Relaxed structures: Cs2Al2SO3

In Cs2Al2SO3, every Al atom was replaced by Sc or Ga. Each began in the structure of Cs2Al2SO3, and the atoms and the lattice relaxed within its symmetry.

Cs2Al2SO3 (R-3m), relaxed in PW91 (VASP):
{"group": "R-3m", "cell": {"a": 5.833, "c": 17.02}, "sites": [["Al", "6c", 0, 0, 0.1391], ["Cs", "6c", 0, 0, 0.3908], ["O", "9d", 0, 0.5, 0.5], ["S", "3a", 0, 0, 0]]}

Cs2Al2SO3 (R-3m), relaxed in LAK (VASP):
{"group": "R-3m", "cell": {"a": 5.812, "c": 16.845}, "sites": [["Al", "6c", 0, 0, 0.1391], ["Cs", "6c", 0, 0, 0.3904], ["O", "9d", 0, 0.5, 0.5], ["S", "3a", 0, 0, 0]]}

Cs2Al2SO3 (R-3m), relaxed in LDA (CP2K):
{"group": "R-3m", "cell": {"a": 5.723, "c": 16.574}, "sites": [["Al", "6c", 0, 0, 0.1388], ["Cs", "6c", 0, 0, 0.3905], ["O", "9d", 0, 0.5, 0.5], ["S", "3a", 0, 0, 0]]}

Cs2Sc2SO3 (R-3m), unstable to distortion according to a learned potential, relaxed in PW91 (VASP):
{"group": "R-3m", "cell": {"a": 6.341, "c": 19.072}, "sites": [["Cs", "6c", 0, 0, 0.1037], ["O", "9e", 0, 0.5, 0], ["S", "3b", 0, 0, 0.5], ["Sc", "6c", 0, 0, 0.3668]]}

Cs2Sc2SO3 (R-3m), unstable to distortion according to a learned potential, relaxed in LDA (CP2K):
{"group": "R-3m", "cell": {"a": 6.17, "c": 18.743}, "sites": [["Cs", "6c", 0, 0, 0.399], ["O", "9d", 0, 0.5, 0.5], ["S", "3a", 0, 0, 0], ["Sc", "6c", 0, 0, 0.1319]]}

Cs2Ga2SO3 (R-3m), unstable to distortion according to a learned potential, relaxed in PW91 (VASP):
{"group": "R-3m", "cell": {"a": 6.04, "c": 17.375}, "sites": [["Cs", "6c", 0, 0, 0.3917], ["Ga", "6c", 0, 0, 0.1361], ["O", "9d", 0, 0.5, 0.5], ["S", "3a", 0, 0, 0]]}

Cs2Ga2SO3 (R-3m), unstable to distortion according to a learned potential, relaxed in LAK (VASP):
{"group": "R-3m", "cell": {"a": 6.027, "c": 17.21}, "sites": [["Cs", "6c", 0, 0, 0.1087], ["Ga", "6c", 0, 0, 0.3644], ["O", "9e", 0, 0.5, 0], ["S", "3b", 0, 0, 0.5]]}

Cs2Ga2SO3 (R-3m), unstable to distortion according to a learned potential, relaxed in LDA (CP2K):
{"group": "R-3m", "cell": {"a": 5.923, "c": 16.946}, "sites": [["Cs", "6c", 0, 0, 0.108], ["Ga", "6c", 0, 0, 0.3647], ["O", "9e", 0, 0.5, 0], ["S", "3b", 0, 0, 0.5]]}

Cs2Sc2SO3 (R-3m), held on the lattice of Cs2Al2SO3, relaxed in PBE (ABINIT):
{"group": "R-3m", "cell": {"a": 5.839, "c": 17.028}, "sites": [["Cs", "6c", 0, 0, 0.3907], ["O", "9d", 0, 0.5, 0.5], ["S", "3a", 0, 0, 0], ["Sc", "6c", 0, 0, 0.1305]]}

Cs2Sc2SO3 (R-3m), held on the lattice of Cs2Al2SO3, relaxed in PW91 (VASP):
{"group": "R-3m", "cell": {"a": 5.833, "c": 17.021}, "sites": [["Cs", "6c", 0, 0, 0.3908], ["O", "9d", 0, 0.5, 0.5], ["S", "3a", 0, 0, 0], ["Sc", "6c", 0, 0, 0.13]]}

Cs2Sc2SO3 (R-3m), held on the lattice of Cs2Al2SO3, relaxed in LDA (CP2K):
{"group": "R-3m", "cell": {"a": 5.722, "c": 16.579}, "sites": [["Cs", "6c", 0, 0, 0.1094], ["O", "9e", 0, 0.5, 0], ["S", "3b", 0, 0, 0.5], ["Sc", "6c", 0, 0, 0.3697]]}
